Crystal record: Lu3Co6Ga2 (Im-3m)

The starting structure is that of Er3Ni6Ga2 (Im-3m), with Ni replaced by Co, and Er replaced by Lu.

VASP relaxed the atoms and the lattice in PBE, with PBE PAW potentials (Co, Ga_d, Lu_3), a 520 eV cutoff, Gaussian smearing of 0.1 eV and 4×4×4 k-points along the computed cell's own vectors. The spins are collinear and spin–orbit coupling is left out, so no moment has an orbital part. An atom's moment is the part within a sphere round it, so the atoms' moments needn't add up to the cell's. In a test, such moments on V to Ni lay typically 0.2 to 0.4 μB from measured ordered moments. In a test, a search of spin orders like the one below ended with antiparallel spins for three in four known antiferromagnets, and with parallel ones for seven in eight ferromagnets.

Computing times, on virtual CPUs of a shared server
Method | k-points | Work | Runs | Total CPU time
PBE (VASP) | 4×4×4 | 1 cell of 22 atoms, relaxed | 5 | 5 h
A total includes any relaxation, mostly from another method's geometry, and further runs for band edges, spin states, other properties or references, whose cells and meshes can differ.

The PBE formation energy is against the pure elements, each relaxed by the same method, and has no fitted corrections. In a test on known compounds, such values lay typically 0.05 eV per atom from measured enthalpies, and over 0.18 in one case of ten. It doesn't show whether the crystal is stable against other compounds.

Net spin moment of the 22-atom cell: PBE gives 9.34 μB
Formation energy: PBE gives −0.365 eV/atom
Volume: PBE gives 15.36 Å³ per atom

In PBE the state given has parallel spins, and no gap or one of under 0.1 eV. Its spins started with sizes of 2.5 μB on Co. The crystal was first relaxed from a start with parallel spins, and two other patterns of signs were then tried at that geometry. The first state is the one given. The nearest other had antiparallel spins that cancel, and lay 39 meV per atom of Co above it. An order that wasn't tried may lie lower. The relaxation kept the symmetry of the atoms and their starting spins. Any distortions of under 0.02 Å were then averaged out.

The crystal is cubic, Im-3m (No. 229), with a = 8.775 Å. These and the sites are of the conventional cell, and the computed one has 22 atoms.

Element | Site | Position | Spin moment in PBE (μB)
Co | 24h | 0, 0.3396, 0.3396 | 0.90
Ga | 8c | 1/4, 1/4, 1/4 | −0.06
Lu | 12e | 0, 0, 0.2915 | −0.16